Relaxed structures: AgCu4Zn5

Films of AgCu4Zn5 were cut with (110) or (101) faces. Each has the bulk's composition, and bare surfaces. Indices refer to the conventional cell of the ordered crystal (P4/mmm). On the cubic axes of the simpler crystal in which Cu and Ag aren't told apart, (110) is of the type {110} and (101) is of the type {510}. The in-plane lattice was held at the bulk's, and all atoms relaxed.

The (101) surface of AgCu4Zn5 (P4/mmm), 11.2 Å film, relaxed in r2SCAN:
40
Lattice="16.1692 0 0 0 2.8639 0 0 0 23.6773" pbc="T T F"
Cu 9.464 0 6.759
Ag 14.954 0 6.803
Cu 12.141 0 6.903
Zn 1.026 1.432 6.853
Zn 4.567 1.432 7.154
Zn 7.468 1.432 7.348
Cu 2.737 0 8.059
Zn 10.713 1.432 8.308
Zn 13.45 1.432 8.485
Cu 5.888 0 8.707
Cu 8.668 0 9.192
Zn 1.183 1.432 9.472
Zn 4.024 1.432 9.856
Cu 11.994 0 10.004
Ag 15.12 0 10.115
Zn 7.016 1.432 10.454
Zn 10.023 1.432 10.831
Cu 2.364 0 11.199
Cu 5.256 0 11.589
Zn 13.301 1.432 11.632
Zn 0.341 1.432 12.046
Cu 8.386 0 12.088
Cu 11.277 0 12.478
Zn 3.619 1.432 12.847
Zn 6.626 1.432 13.223
Ag 14.691 0 13.563
Cu 1.648 0 13.673
Zn 9.618 1.432 13.821
Zn 12.459 1.432 14.205
Cu 4.974 0 14.485
Cu 7.754 0 14.97
Zn 0.192 1.432 15.192
Zn 2.929 1.432 15.37
Cu 10.905 0 15.618
Zn 6.174 1.432 16.33
Zn 9.075 1.432 16.523
Cu 1.501 0 16.774
Zn 12.616 1.432 16.825
Cu 4.178 0 16.918
Ag 14.857 0 16.875

The (101) surface of AgCu4Zn5 (P4/mmm), 11.2 Å film, relaxed in PBEsol:
40
Lattice="16.1135 0 0 0 2.8488 0 0 0 23.6773" pbc="T T F"
Cu 9.429 0 6.804
Ag 14.848 0 6.811
Zn 0.951 1.424 6.848
Cu 12.068 0 6.903
Zn 4.595 1.424 7.195
Zn 7.431 1.424 7.393
Cu 2.701 0 7.996
Zn 10.68 1.424 8.359
Zn 13.38 1.424 8.483
Cu 5.875 0 8.797
Cu 8.642 0 9.22
Zn 1.152 1.424 9.442
Zn 3.933 1.424 9.815
Cu 11.989 0 10.043
Ag 15.051 0 10.068
Zn 7.039 1.424 10.517
Zn 10.005 1.424 10.858
Cu 2.308 0 11.19
Cu 5.19 0 11.509
Zn 13.32 1.424 11.665
Zn 0.275 1.424 12.012
Cu 8.405 0 12.168
Cu 11.287 0 12.487
Zn 3.59 1.424 12.819
Zn 6.556 1.424 13.16
Cu 1.606 0 13.634
Ag 14.657 0 13.609
Zn 9.662 1.424 13.862
Zn 12.443 1.424 14.235
Cu 4.953 0 14.457
Cu 7.72 0 14.88
Zn 0.215 1.424 15.194
Zn 2.915 1.424 15.318
Cu 10.894 0 15.682
Zn 6.164 1.424 16.285
Zn 9 1.424 16.482
Cu 1.527 0 16.774
Zn 12.644 1.424 16.829
Cu 4.166 0 16.874
Ag 14.86 0 16.866
